Relaxed structures: RuCo

Films of RuCo with (11-20) faces were cut to different thicknesses. Each has the bulk's composition, and bare surfaces. Indices refer to the conventional cell of the ordered crystal (R-3m). On the cubic axes of the simpler crystal in which Co and Ru aren't told apart, (11-20) is of the type {110}. The in-plane lattice was held at the bulk's, and all atoms relaxed.

The (11-20) surface of RuCo (R-3m), 3.9 Å film, spin-polarized, not the ground state, relaxed in PBEsol (VASP):
6
Lattice="4.3864 0 0 -1.5184 4.2043 0 0 0 15.5808" pbc="T T F"
Ru 2.193 0 6.587
Co -0.759 2.102 6.652
Co 0 0 7.79
Ru 1.434 2.102 7.79
Co -0.759 2.102 8.929
Ru 2.193 0 8.994

The (11-20) surface of RuCo (R-3m), 6.5 Å film, spin-polarized, not the ground state, relaxed in PBEsol (VASP):
10
Lattice="4.3864 0 0 -1.5184 4.2043 0 0 0 18.1616" pbc="T T F"
Ru 2.193 0 6.59
Co -0.759 2.102 6.683
Ru 1.434 2.102 7.723
Co 0 0 7.777
Ru 2.193 0 9.081
Co -0.759 2.102 9.081
Co 0 0 10.384
Ru 1.434 2.102 10.438
Co -0.759 2.102 11.478
Ru 2.193 0 11.571
